Relaxed structures: Ba3Sc2O7

One point defect at a time was put into Ba3Sc2O7: Ba vacancy (9-fold site); Li interstitial. The perfect cell has 60 atoms. Its lattice was held, and the atoms relaxed.

Ba3Sc2O7 (I4/mmm), relaxed in r2SCAN+SOC:
{"group": "I4/mmm", "cell": {"a": 4.172, "c": 21.671}, "sites": [["Ba", "2a", 0, 0, 0], ["Ba", "4e", 0, 0, 0.1835], ["O", "2b", 0, 0, 0.5], ["O", "4e", 0, 0, 0.3056], ["O", "8g", 0, 0.5, 0.0963], ["Sc", "4e", 0, 0, 0.4034]]}

A neutral Ba vacancy (9-fold site) in Ba3Sc2O7 (I4/mmm), 60-atom cell, relaxed in r2SCAN:
{"group": "I4", "cell": {"a": 9.329, "c": 21.666}, "sites": [["Ba", "2a", 0, 0, 0.6165], ["Ba", "2a", 0, 0, 0.8041], ["Ba", "8c", 0.0975, 0.2957, 0.1144], ["Ba", "8c", 0.099, 0.3007, 0.3004], ["Ba", "8c", 0.1048, 0.3011, 0.484], ["O", "2a", 0, 0, 0.1117], ["O", "2a", 0, 0, 0.3022], ["O", "2a", 0, 0, 0.4945], ["O", "4b", 0, 0.5, 0.2017], ["O", "4b", 0, 0.5, 0.3939], ["O", "8c", 0.098, 0.7987, 0.3956], ["O", "8c", 0.0992, 0.3035, 0.8001], ["O", "8c", 0.1003, 0.7996, 0.7039], ["O", "8c", 0.1003, 0.8, 0.2054], ["O", "8c", 0.104, 0.7923, 0.893], ["O", "8c", 0.105, 0.2992, 0.606], ["O", "8c", 0.1059, 0.3304, 0.9934], ["Sc", "2a", 0, 0, 0.2062], ["Sc", "2a", 0, 0, 0.3982], ["Sc", "8c", 0.0984, 0.2954, 0.8985], ["Sc", "8c", 0.0997, 0.2999, 0.7033]]}

A neutral Ba vacancy (9-fold site) in Ba3Sc2O7 (I4/mmm), 60-atom cell, relaxed in PBEsol:
{"group": "I4", "cell": {"a": 9.26, "c": 21.427}, "sites": [["Ba", "2a", 0, 0, 0.6166], ["Ba", "2a", 0, 0, 0.8041], ["Ba", "8c", 0.0975, 0.2957, 0.1146], ["Ba", "8c", 0.0989, 0.3009, 0.3006], ["Ba", "8c", 0.1038, 0.301, 0.4839], ["O", "2a", 0, 0, 0.1109], ["O", "2a", 0, 0, 0.3022], ["O", "2a", 0, 0, 0.4954], ["O", "4b", 0, 0.5, 0.2014], ["O", "4b", 0, 0.5, 0.3939], ["O", "8c", 0.0968, 0.7981, 0.3957], ["O", "8c", 0.0992, 0.3037, 0.8002], ["O", "8c", 0.1002, 0.7996, 0.7036], ["O", "8c", 0.1003, 0.8, 0.2052], ["O", "8c", 0.1046, 0.7912, 0.8929], ["O", "8c", 0.1057, 0.2992, 0.6052], ["O", "8c", 0.1058, 0.3314, 0.9943], ["Sc", "2a", 0, 0, 0.2059], ["Sc", "2a", 0, 0, 0.3985], ["Sc", "8c", 0.0983, 0.2955, 0.8989], ["Sc", "8c", 0.0997, 0.2998, 0.7031]]}

A neutral Ba vacancy (9-fold site) in Ba3Sc2O7 (I4/mmm), 60-atom cell, relaxed in r2SCAN+SOC:
{"group": "I4", "cell": {"a": 9.328, "c": 21.671}, "sites": [["Ba", "2a", 0, 0, 0.6165], ["Ba", "2a", 0, 0, 0.8041], ["Ba", "8c", 0.0975, 0.2957, 0.1145], ["Ba", "8c", 0.099, 0.3008, 0.3004], ["Ba", "8c", 0.1047, 0.3012, 0.4839], ["O", "2a", 0, 0, 0.1117], ["O", "2a", 0, 0, 0.3021], ["O", "2a", 0, 0, 0.4945], ["O", "4b", 0, 0.5, 0.2018], ["O", "4b", 0, 0.5, 0.3938], ["O", "8c", 0.0979, 0.7986, 0.3956], ["O", "8c", 0.0993, 0.3032, 0.8001], ["O", "8c", 0.1002, 0.7996, 0.7038], ["O", "8c", 0.1003, 0.8, 0.2053], ["O", "8c", 0.1041, 0.7922, 0.8931], ["O", "8c", 0.105, 0.2992, 0.606], ["O", "8c", 0.1061, 0.3303, 0.9935], ["Sc", "2a", 0, 0, 0.2063], ["Sc", "2a", 0, 0, 0.3981], ["Sc", "8c", 0.0984, 0.2955, 0.8984], ["Sc", "8c", 0.0997, 0.2999, 0.7034]]}

A neutral Li interstitial in Ba3Sc2O7 (I4/mmm), 60-atom cell, relaxed in r2SCAN:
{"group": "I-4", "cell": {"a": 9.329, "c": 21.666}, "sites": [["Ba", "2a", 0, 0, 0], ["Ba", "4e", 0, 0, 0.1833], ["Ba", "8g", 0.0967, 0.3006, 0.3167], ["Ba", "8g", 0.1011, 0.2989, 0.4992], ["Ba", "8g", 0.1074, 0.2853, 0.6796], ["Li", "2d", 0, 0.5, 0.75], ["O", "2b", 0, 0, 0.5], ["O", "4e", 0, 0, 0.3059], ["O", "4f", 0, 0.5, 0.0947], ["O", "4f", 0, 0.5, 0.5917], ["O", "8g", 0.0808, 0.3339, 0.8024], ["O", "8g", 0.0965, 0.2957, 0.9989], ["O", "8g", 0.0984, 0.7977, 0.4057], ["O", "8g", 0.0993, 0.7997, 0.5969], ["O", "8g", 0.0999, 0.8031, 0.9026], ["O", "8g", 0.1017, 0.3066, 0.1942], ["O", "8g", 0.1035, 0.8003, 0.1016], ["Sc", "4e", 0, 0, 0.4047], ["Sc", "8g", 0.0963, 0.2996, 0.0956], ["Sc", "8g", 0.0985, 0.3023, 0.9022]]}

A neutral Li interstitial in Ba3Sc2O7 (I4/mmm), 60-atom cell, relaxed in PBEsol:
{"group": "I-4", "cell": {"a": 9.26, "c": 21.427}, "sites": [["Ba", "2a", 0, 0, 0], ["Ba", "4e", 0, 0, 0.1832], ["Ba", "8g", 0.0959, 0.3009, 0.3168], ["Ba", "8g", 0.101, 0.2991, 0.4992], ["Ba", "8g", 0.1074, 0.2855, 0.6795], ["Li", "2d", 0, 0.5, 0.75], ["O", "2b", 0, 0, 0.5], ["O", "4e", 0, 0, 0.3051], ["O", "4f", 0, 0.5, 0.0945], ["O", "4f", 0, 0.5, 0.5915], ["O", "8g", 0.0805, 0.3341, 0.8019], ["O", "8g", 0.0965, 0.2944, 0.9988], ["O", "8g", 0.0985, 0.7977, 0.4057], ["O", "8g", 0.0993, 0.7997, 0.5971], ["O", "8g", 0.0996, 0.8034, 0.9021], ["O", "8g", 0.1027, 0.308, 0.1949], ["O", "8g", 0.1035, 0.7999, 0.1025], ["Sc", "4e", 0, 0, 0.4043], ["Sc", "8g", 0.0964, 0.2994, 0.0957], ["Sc", "8g", 0.0986, 0.3022, 0.9017]]}

A neutral Li interstitial in Ba3Sc2O7 (I4/mmm), 60-atom cell, relaxed in r2SCAN+SOC:
{"group": "I-4", "cell": {"a": 9.328, "c": 21.671}, "sites": [["Ba", "2a", 0, 0, 0], ["Ba", "4e", 0, 0, 0.1832], ["Ba", "8g", 0.0967, 0.3006, 0.3168], ["Ba", "8g", 0.1011, 0.2989, 0.4992], ["Ba", "8g", 0.1074, 0.2853, 0.6795], ["Li", "2d", 0, 0.5, 0.75], ["O", "2b", 0, 0, 0.5], ["O", "4e", 0, 0, 0.3058], ["O", "4f", 0, 0.5, 0.0947], ["O", "4f", 0, 0.5, 0.5917], ["O", "8g", 0.0808, 0.334, 0.8024], ["O", "8g", 0.0965, 0.2955, 0.9989], ["O", "8g", 0.0984, 0.7977, 0.4057], ["O", "8g", 0.0993, 0.7996, 0.5969], ["O", "8g", 0.0999, 0.8031, 0.9024], ["O", "8g", 0.1018, 0.3067, 0.1943], ["O", "8g", 0.1035, 0.8002, 0.1017], ["Sc", "4e", 0, 0, 0.4047], ["Sc", "8g", 0.0963, 0.2996, 0.0955], ["Sc", "8g", 0.0985, 0.3023, 0.9022]]}
